Relaxed structures: Ba2HfZrO6

In Ba2HfZrO6, every Hf atom was replaced by Ti or Sn. Each began in the structure of Ba2HfZrO6, and the atoms and the lattice relaxed within its symmetry.

Ba2HfZrO6 (P4/mmm), relaxed in PBEsol+U (our DFT code):
{"group": "P4/mmm", "cell": {"a": 4.169, "c": 8.339}, "sites": [["Ba", "2g", 0, 0, 0.2494], ["Hf", "1c", 0.5, 0.5, 0], ["O", "2e", 0, 0.5, 0.5], ["O", "2f", 0, 0.5, 0], ["O", "2h", 0.5, 0.5, 0.249], ["Zr", "1d", 0.5, 0.5, 0.5]]}

Ba2HfZrO6 (P4/mmm), relaxed in AM05 (SIESTA):
{"group": "P4/mmm", "cell": {"a": 4.177, "c": 8.355}, "sites": [["Ba", "2g", 0, 0, 0.2491], ["Hf", "1c", 0.5, 0.5, 0], ["O", "2e", 0, 0.5, 0.5], ["O", "2f", 0, 0.5, 0], ["O", "2h", 0.5, 0.5, 0.2483], ["Zr", "1d", 0.5, 0.5, 0.5]]}

Ba2TiZrO6 (P4/mmm), unstable to distortion according to a learned potential, relaxed in PBEsol+U (our DFT code):
{"group": "P4/mmm", "cell": {"a": 4.097, "c": 8.122}, "sites": [["Ba", "2g", 0, 0, 0.2401], ["O", "2e", 0, 0.5, 0.5], ["O", "2f", 0, 0.5, 0], ["O", "2h", 0.5, 0.5, 0.2388], ["Ti", "1c", 0.5, 0.5, 0], ["Zr", "1d", 0.5, 0.5, 0.5]]}

Ba2SnZrO6 (P4/mmm), relaxed in PBEsol+U (our DFT code):
{"group": "P4/mmm", "cell": {"a": 4.163, "c": 8.256}, "sites": [["Ba", "2g", 0, 0, 0.2468], ["O", "2e", 0, 0.5, 0.5], ["O", "2f", 0, 0.5, 0], ["O", "2h", 0.5, 0.5, 0.2477], ["Sn", "1c", 0.5, 0.5, 0], ["Zr", "1d", 0.5, 0.5, 0.5]]}

Ba2SnZrO6 (P4/mmm), relaxed in AM05 (SIESTA):
{"group": "P4/mmm", "cell": {"a": 4.188, "c": 8.305}, "sites": [["Ba", "2g", 0, 0, 0.2466], ["O", "2e", 0, 0.5, 0.5], ["O", "2f", 0, 0.5, 0], ["O", "2h", 0.5, 0.5, 0.249], ["Sn", "1c", 0.5, 0.5, 0], ["Zr", "1d", 0.5, 0.5, 0.5]]}

Ba2TiZrO6 (P4/mmm), held on the lattice of Ba2HfZrO6, relaxed in PBEsol (VASP):
{"group": "P4/mmm", "cell": {"a": 4.164, "c": 8.33}, "sites": [["Ba", "2g", 0, 0, 0.2375], ["O", "2e", 0, 0.5, 0.5], ["O", "2f", 0, 0.5, 0], ["O", "2h", 0.5, 0.5, 0.2374], ["Ti", "1c", 0.5, 0.5, 0], ["Zr", "1d", 0.5, 0.5, 0.5]]}

Ba2TiZrO6 (P4/mmm), held on the lattice of Ba2HfZrO6, relaxed in PBEsol+U (our DFT code):
{"group": "P4/mmm", "cell": {"a": 4.169, "c": 8.339}, "sites": [["Ba", "2g", 0, 0, 0.2385], ["O", "2e", 0, 0.5, 0.5], ["O", "2f", 0, 0.5, 0], ["O", "2h", 0.5, 0.5, 0.238], ["Ti", "1c", 0.5, 0.5, 0], ["Zr", "1d", 0.5, 0.5, 0.5]]}

Ba2TiZrO6 (P4/mmm), held on the lattice of Ba2HfZrO6, relaxed in r2SCAN (our DFT code):
{"group": "P4/mmm", "cell": {"a": 4.191, "c": 8.383}, "sites": [["Ba", "2g", 0, 0, 0.2374], ["O", "2e", 0, 0.5, 0.5], ["O", "2f", 0, 0.5, 0], ["O", "2h", 0.5, 0.5, 0.2368], ["Ti", "1c", 0.5, 0.5, 0], ["Zr", "1d", 0.5, 0.5, 0.5]]}
